Relaxed structures: Cs2UO4

In Cs2UO4, every O atom was replaced by S or Se. Each began in the structure of Cs2UO4, and the atoms and the lattice relaxed within its symmetry.

Cs2UO4 (I4/mmm), relaxed in GAM (VASP):
{"group": "I4/mmm", "cell": {"a": 4.476, "c": 15.166}, "sites": [["Cs", "4e", 0, 0, 0.3449], ["O", "4c", 0, 0.5, 0], ["O", "4e", 0, 0, 0.1267], ["U", "2a", 0, 0, 0]]}

Cs2UO4 (I4/mmm), relaxed in r2SCAN+D4 (our DFT code):
{"group": "I4/mmm", "cell": {"a": 4.394, "c": 14.886}, "sites": [["Cs", "4e", 0, 0, 0.3436], ["O", "4c", 0, 0.5, 0], ["O", "4e", 0, 0, 0.1292], ["U", "2a", 0, 0, 0]]}

Cs2UO4 (I4/mmm), relaxed in r2SCANh (VASP):
{"group": "I4/mmm", "cell": {"a": 4.387, "c": 14.958}, "sites": [["Cs", "4e", 0, 0, 0.344], ["O", "4c", 0, 0.5, 0], ["O", "4e", 0, 0, 0.1281], ["U", "2a", 0, 0, 0]]}

Cs2US4 (I4/mmm), relaxed in GAM (VASP):
{"group": "I4/mmm", "cell": {"a": 5.284, "c": 17.45}, "sites": [["Cs", "4e", 0, 0, 0.3494], ["S", "4c", 0, 0.5, 0], ["S", "4e", 0, 0, 0.1402], ["U", "2a", 0, 0, 0]]}

Cs2US4 (I4/mmm), relaxed in r2SCAN+D4 (our DFT code):
{"group": "I4/mmm", "cell": {"a": 5.206, "c": 17.241}, "sites": [["Cs", "4e", 0, 0, 0.3507], ["S", "4c", 0, 0.5, 0], ["S", "4e", 0, 0, 0.142], ["U", "2a", 0, 0, 0]]}

Cs2US4 (I4/mmm), relaxed in HSE06 (VASP):
{"group": "I4/mmm", "cell": {"a": 5.21, "c": 17.295}, "sites": [["Cs", "4e", 0, 0, 0.3537], ["S", "4c", 0, 0.5, 0], ["S", "4e", 0, 0, 0.139], ["U", "2a", 0, 0, 0]]}

Cs2USe4 (I4/mmm), relaxed in PBEsol (our DFT code):
{"group": "I4/mmm", "cell": {"a": 5.385, "c": 17.705}, "sites": [["Cs", "4e", 0, 0, 0.3527], ["Se", "4c", 0, 0.5, 0], ["Se", "4e", 0, 0, 0.146], ["U", "2a", 0, 0, 0]]}

Cs2USe4 (I4/mmm), relaxed in GAM (VASP):
{"group": "I4/mmm", "cell": {"a": 5.56, "c": 18.284}, "sites": [["Cs", "4e", 0, 0, 0.3496], ["Se", "4c", 0, 0.5, 0], ["Se", "4e", 0, 0, 0.144], ["U", "2a", 0, 0, 0]]}

Cs2USe4 (I4/mmm), relaxed in r2SCAN+D4 (our DFT code):
{"group": "I4/mmm", "cell": {"a": 5.431, "c": 17.863}, "sites": [["Cs", "4e", 0, 0, 0.3518], ["Se", "4c", 0, 0.5, 0], ["Se", "4e", 0, 0, 0.1454], ["U", "2a", 0, 0, 0]]}

Cs2USe4 (I4/mmm), relaxed in r2SCANh (VASP):
{"group": "I4/mmm", "cell": {"a": 5.431, "c": 17.885}, "sites": [["Cs", "4e", 0, 0, 0.3527], ["Se", "4c", 0, 0.5, 0], ["Se", "4e", 0, 0, 0.1441], ["U", "2a", 0, 0, 0]]}

Cs2USe4 (I4/mmm), relaxed in HSE06 (our DFT code):
{"group": "I4/mmm", "cell": {"a": 5.437, "c": 17.931}, "sites": [["Cs", "4e", 0, 0, 0.3546], ["Se", "4c", 0, 0.5, 0], ["Se", "4e", 0, 0, 0.1426], ["U", "2a", 0, 0, 0]]}
